Relaxed structures: HfTiO4

Films of HfTiO4 with (100) faces were cut to different thicknesses. Each has the bulk's composition, and bare surfaces. Indices refer to the conventional cell of the ordered crystal (C2). On the tetragonal axes of the simpler crystal in which Ti and Hf aren't told apart, (100) is of the type {112}. The in-plane lattice was held at the bulk's, and all atoms relaxed.

The (100) surface of HfTiO4 (C2), 4.8 Å film, relaxed in PBEsol (Quantum ESPRESSO):
12
Lattice="5.6806 0 0 0 5.5235 0 0 0 17.51" pbc="T T F"
O 3.029 2.234 6.736
O 0.356 3.062 6.719
Hf 4.365 3.305 7.736
Ti 1.573 2.253 7.763
O 4.251 5.198 8.316
O 1.4 0.519 8.495
O 2.527 3.281 9.015
O 5.356 2.436 9.194
Ti 2.353 5.014 9.747
Hf 5.242 0.543 9.774
O 3.57 0.301 10.791
O 0.898 4.996 10.774

The (100) surface of HfTiO4 (C2), 7.3 Å film, relaxed in PBEsol (Quantum ESPRESSO):
18
Lattice="5.6806 0 0 0 5.5235 0 0 0 19.9281" pbc="T T F"
O 2.739 2.107 6.636
O 0.127 3.362 6.629
Hf 4.082 3.249 7.577
Ti 1.272 2.346 7.659
O 5.091 1.972 8.59
O 2.145 3.531 8.676
O 1.601 0.696 8.933
O 4.267 4.813 8.898
Hf 5.458 0.544 9.964
Ti 2.618 5.016 9.964
O 3.635 0.696 10.996
O 0.968 4.813 11.03
O 0.145 1.972 11.338
O 3.09 3.531 11.252
Ti 3.963 2.346 12.269
Hf 1.153 3.249 12.351
O 2.497 2.107 13.292
O 5.108 3.362 13.299

The (100) surface of HfTiO4 (C2), 9.7 Å film, relaxed in PBEsol (Quantum ESPRESSO):
24
Lattice="5.6806 0 0 0 5.5235 0 0 0 22.3463" pbc="T T F"
O 2.761 2.096 6.648
O 0.132 3.316 6.612
Hf 4.086 3.275 7.572
Ti 1.279 2.32 7.657
O 5.086 2.061 8.662
O 2.156 3.502 8.676
O 4.209 4.887 8.848
O 1.53 0.695 8.916
Ti 2.541 5.005 9.92
Hf 5.36 0.594 9.995
O 0.866 4.74 10.882
O 3.52 0.652 10.984
O 3.024 3.413 11.362
O 5.679 1.979 11.465
Ti 4.004 2.243 12.427
Hf 1.184 3.355 12.351
O 5.015 3.457 13.43
O 2.335 2.125 13.499
O 4.388 0.74 13.671
O 1.458 4.823 13.684
Ti 5.265 5.082 14.689
Hf 2.458 0.513 14.774
O 0.731 0.554 15.735
O 3.784 4.857 15.699
